Relaxed structures: Pt5GaAs

Shear strain was applied to Pt5GaAs between [100] and [001]. The strain is the decrease of the right angle between them, in hundredths of a radian. Indices refer to the conventional cell of the ordered crystal (P4/mmm). Only the atoms relaxed in the strained cells.

Pt5GaAs (P4/mmm), relaxed in PBEsol (VASP):
{"group": "P4/mmm", "cell": {"a": 3.935, "c": 7.021}, "sites": [["As", "1b", 0, 0, 0.5], ["Ga", "1c", 0.5, 0.5, 0], ["Pt", "1a", 0, 0, 0], ["Pt", "4i", 0, 0.5, 0.2751]]}

Pt5GaAs (P4/mmm), +1.5% shear strain between [100] and [001], relaxed in r2SCAN (VASP):
{"group": "P2/m", "cell": {"a": 3.955, "b": 3.954, "c": 7.061, "beta": 90.86}, "sites": [["As", "1c", 0, 0, 0.5], ["Ga", "1e", 0.5, 0.5, 0], ["Pt", "1a", 0, 0, 0], ["Pt", "2m", 0.4989, 0, 0.725], ["Pt", "2n", 0.0015, 0.5, 0.275]]}

Pt5GaAs (P4/mmm), +1.5% shear strain between [100] and [001], relaxed in PBEsol (VASP):
{"group": "P2/m", "cell": {"a": 3.935, "b": 3.935, "c": 7.021, "beta": 90.86}, "sites": [["As", "1c", 0, 0, 0.5], ["Ga", "1e", 0.5, 0.5, 0], ["Pt", "1a", 0, 0, 0], ["Pt", "2m", 0.4991, 0, 0.7249], ["Pt", "2n", 0.0014, 0.5, 0.2751]]}

Pt5GaAs (P4/mmm), +3% shear strain between [100] and [001], relaxed in r2SCAN (VASP):
{"group": "P2/m", "cell": {"a": 3.955, "b": 3.954, "c": 7.062, "beta": 91.72}, "sites": [["As", "1c", 0, 0, 0.5], ["Ga", "1e", 0.5, 0.5, 0], ["Pt", "1a", 0, 0, 0], ["Pt", "2m", 0.4979, 0, 0.7249], ["Pt", "2n", 0.0028, 0.5, 0.2751]]}

Pt5GaAs (P4/mmm), +3% shear strain between [100] and [001], relaxed in PBEsol (VASP):
{"group": "P2/m", "cell": {"a": 3.935, "b": 3.935, "c": 7.022, "beta": 91.72}, "sites": [["As", "1c", 0, 0, 0.5], ["Ga", "1e", 0.5, 0.5, 0], ["Pt", "1a", 0, 0, 0], ["Pt", "2m", 0.4984, 0, 0.7248], ["Pt", "2n", 0.0025, 0.5, 0.2752]]}

Pt5GaAs (P4/mmm), +4.5% shear strain between [100] and [001], relaxed in r2SCAN (VASP):
{"group": "P2/m", "cell": {"a": 3.955, "b": 3.954, "c": 7.063, "beta": 92.58}, "sites": [["As", "1c", 0, 0, 0.5], ["Ga", "1e", 0.5, 0.5, 0], ["Pt", "1a", 0, 0, 0], ["Pt", "2m", 0.4971, 0, 0.7248], ["Pt", "2n", 0.0039, 0.5, 0.2751]]}

Pt5GaAs (P4/mmm), +4.5% shear strain between [100] and [001], relaxed in PBEsol (VASP):
{"group": "P2/m", "cell": {"a": 3.936, "b": 3.935, "c": 7.023, "beta": 92.58}, "sites": [["As", "1c", 0, 0, 0.5], ["Ga", "1e", 0.5, 0.5, 0], ["Pt", "1a", 0, 0, 0], ["Pt", "2m", 0.4978, 0, 0.7246], ["Pt", "2n", 0.0035, 0.5, 0.2752]]}
